Relaxed structures: Au2Ag3In

In Au2Ag3In, every Ag atom was replaced by Cu, Pd or Sn. Each began in the structure of Au2Ag3In, and the atoms and the lattice relaxed within its symmetry.

Au2Ag3In (P-6m2), relaxed in r2SCAN (our DFT code):
{"group": "P-6m2", "cell": {"a": 3.012, "c": 13.991}, "sites": [["Ag", "1c", "1/3", "2/3", 0], ["Ag", "2i", "2/3", "1/3", 0.1635], ["Au", "2h", "1/3", "2/3", 0.3283], ["In", "1f", "2/3", "1/3", 0.5]]}

Au2Ag3In (P-6m2), relaxed in PBEsol (our DFT code):
{"group": "P-6m2", "cell": {"a": 2.957, "c": 14.023}, "sites": [["Ag", "1c", "1/3", "2/3", 0], ["Ag", "2i", "2/3", "1/3", 0.1625], ["Au", "2h", "1/3", "2/3", 0.327], ["In", "1f", "2/3", "1/3", 0.5]]}

Au2Ag3In (P-6m2), relaxed in SOGGA (VASP):
{"group": "P-6m2", "cell": {"a": 2.936, "c": 13.986}, "sites": [["Ag", "1c", "1/3", "2/3", 0], ["Ag", "2i", "2/3", "1/3", 0.1625], ["Au", "2h", "1/3", "2/3", 0.3272], ["In", "1f", "2/3", "1/3", 0.5]]}

Au2Ag3In (P-6m2), relaxed in HSE06 (our DFT code):
{"group": "P-6m2", "cell": {"a": 3.003, "c": 14.256}, "sites": [["Ag", "1c", "1/3", "2/3", 0], ["Ag", "2i", "2/3", "1/3", 0.1648], ["Au", "2h", "1/3", "2/3", 0.329], ["In", "1f", "2/3", "1/3", 0.5]]}

Au2Ag3In (P-6m2), relaxed in LDA (SIESTA):
{"group": "P-6m2", "cell": {"a": 2.914, "c": 14.073}, "sites": [["Ag", "1c", "1/3", "2/3", 0], ["Ag", "2i", "2/3", "1/3", 0.1612], ["Au", "2h", "1/3", "2/3", 0.3257], ["In", "1f", "2/3", "1/3", 0.5]]}

Au2Cu3In (P-6m2), unstable to distortion according to a learned potential, relaxed in PBEsol (our DFT code):
{"group": "P-6m2", "cell": {"a": 2.852, "c": 13.135}, "sites": [["Au", "2h", "1/3", "2/3", 0.302], ["Cu", "1c", "1/3", "2/3", 0], ["Cu", "2i", "2/3", "1/3", 0.1408], ["In", "1f", "2/3", "1/3", 0.5]]}

Au2Cu3In (P-6m2), unstable to distortion according to a learned potential, relaxed in SOGGA (VASP):
{"group": "P-6m2", "cell": {"a": 2.838, "c": 13.069}, "sites": [["Au", "2h", "1/3", "2/3", 0.3037], ["Cu", "1c", "1/3", "2/3", 0], ["Cu", "2i", "2/3", "1/3", 0.1421], ["In", "1f", "2/3", "1/3", 0.5]]}

Au2Cu3In (P-6m2), unstable to distortion according to a learned potential, relaxed in HSE06 (our DFT code):
{"group": "P-6m2", "cell": {"a": 2.9, "c": 13.293}, "sites": [["Au", "2h", "1/3", "2/3", 0.3047], ["Cu", "1c", "1/3", "2/3", 0], ["Cu", "2i", "2/3", "1/3", 0.1441], ["In", "1f", "2/3", "1/3", 0.5]]}

Au2Cu3In (P-6m2), unstable to distortion according to a learned potential, relaxed in LDA (SIESTA):
{"group": "P-6m2", "cell": {"a": 2.829, "c": 12.95}, "sites": [["Au", "2h", "1/3", "2/3", 0.3023], ["Cu", "1c", "1/3", "2/3", 0], ["Cu", "2i", "2/3", "1/3", 0.1397], ["In", "1f", "2/3", "1/3", 0.5]]}

Au2Pd3In (P-6m2), relaxed in PBEsol (our DFT code):
{"group": "P-6m2", "cell": {"a": 2.871, "c": 13.95}, "sites": [["Au", "2h", "1/3", "2/3", 0.3193], ["In", "1f", "2/3", "1/3", 0.5], ["Pd", "1c", "1/3", "2/3", 0], ["Pd", "2i", "2/3", "1/3", 0.156]]}

Au2Pd3In (P-6m2), relaxed in SOGGA (VASP):
{"group": "P-6m2", "cell": {"a": 2.856, "c": 13.862}, "sites": [["Au", "2h", "1/3", "2/3", 0.3202], ["In", "1f", "2/3", "1/3", 0.5], ["Pd", "1c", "1/3", "2/3", 0], ["Pd", "2i", "2/3", "1/3", 0.1565]]}

Au2Pd3In (P-6m2), relaxed in HSE06 (our DFT code):
{"group": "P-6m2", "cell": {"a": 2.936, "c": 13.737}, "sites": [["Au", "2h", "1/3", "2/3", 0.3209], ["In", "1f", "2/3", "1/3", 0.5], ["Pd", "1c", "1/3", "2/3", 0], ["Pd", "2i", "2/3", "1/3", 0.1571]]}

Au2Pd3In (P-6m2), relaxed in LDA (SIESTA):
{"group": "P-6m2", "cell": {"a": 2.852, "c": 13.775}, "sites": [["Au", "2h", "1/3", "2/3", 0.3186], ["In", "1f", "2/3", "1/3", 0.5], ["Pd", "1c", "1/3", "2/3", 0], ["Pd", "2i", "2/3", "1/3", 0.1548]]}

Au2Sn3In (P-6m2), unstable to distortion according to a learned potential, relaxed in PBEsol (our DFT code):
{"group": "P-6m2", "cell": {"a": 3.55, "c": 12.956}, "sites": [["Au", "2h", "1/3", "2/3", 0.3491], ["In", "1f", "2/3", "1/3", 0.5], ["Sn", "1c", "1/3", "2/3", 0], ["Sn", "2i", "2/3", "1/3", 0.1969]]}

Au2Sn3In (P-6m2), unstable to distortion according to a learned potential, relaxed in SOGGA (VASP):
{"group": "P-6m2", "cell": {"a": 3.498, "c": 13.012}, "sites": [["Au", "2h", "1/3", "2/3", 0.3488], ["In", "1f", "2/3", "1/3", 0.5], ["Sn", "1c", "1/3", "2/3", 0], ["Sn", "2i", "2/3", "1/3", 0.1956]]}

Au2Sn3In (P-6m2), unstable to distortion according to a learned potential, relaxed in HSE06 (our DFT code) (doubtful: it relaxed to a cell whose proportions differ from the given one's by over 8%):
{"group": "P-6m2", "cell": {"a": 3.541, "c": 13.359}, "sites": [["Au", "2h", "1/3", "2/3", 0.3501], ["In", "1f", "2/3", "1/3", 0.5], ["Sn", "1c", "1/3", "2/3", 0], ["Sn", "2i", "2/3", "1/3", 0.1979]]}

Au2Cu3In (P-6m2), held on the lattice of Au2Ag3In, relaxed in r2SCAN (our DFT code):
{"group": "P-6m2", "cell": {"a": 3.013, "c": 13.985}, "sites": [["Au", "2h", "1/3", "2/3", 0.2803], ["Cu", "1c", "1/3", "2/3", 0], ["Cu", "2i", "2/3", "1/3", 0.1313], ["In", "1f", "2/3", "1/3", 0.5]]}

Au2Cu3In (P-6m2), held on the lattice of Au2Ag3In, relaxed in PBEsol (our DFT code):
{"group": "P-6m2", "cell": {"a": 2.957, "c": 14.026}, "sites": [["Au", "2h", "1/3", "2/3", 0.2855], ["Cu", "1c", "1/3", "2/3", 0], ["Cu", "2i", "2/3", "1/3", 0.1341], ["In", "1f", "2/3", "1/3", 0.5]]}

Au2Cu3In (P-6m2), held on the lattice of Au2Ag3In, relaxed in SOGGA (VASP):
{"group": "P-6m2", "cell": {"a": 2.936, "c": 13.984}, "sites": [["Au", "2h", "1/3", "2/3", 0.2897], ["Cu", "1c", "1/3", "2/3", 0], ["Cu", "2i", "2/3", "1/3", 0.1365], ["In", "1f", "2/3", "1/3", 0.5]]}

Au2Cu3In (P-6m2), held on the lattice of Au2Ag3In, relaxed in HSE06 (our DFT code):
{"group": "P-6m2", "cell": {"a": 3.003, "c": 14.257}, "sites": [["Au", "2h", "1/3", "2/3", 0.2908], ["Cu", "1c", "1/3", "2/3", 0], ["Cu", "2i", "2/3", "1/3", 0.1394], ["In", "1f", "2/3", "1/3", 0.5]]}

Au2Cu3In (P-6m2), held on the lattice of Au2Ag3In, relaxed in LDA (SIESTA):
{"group": "P-6m2", "cell": {"a": 2.915, "c": 14.069}, "sites": [["Au", "2h", "1/3", "2/3", 0.2854], ["Cu", "1c", "1/3", "2/3", 0], ["Cu", "2i", "2/3", "1/3", 0.1325], ["In", "1f", "2/3", "1/3", 0.5]]}
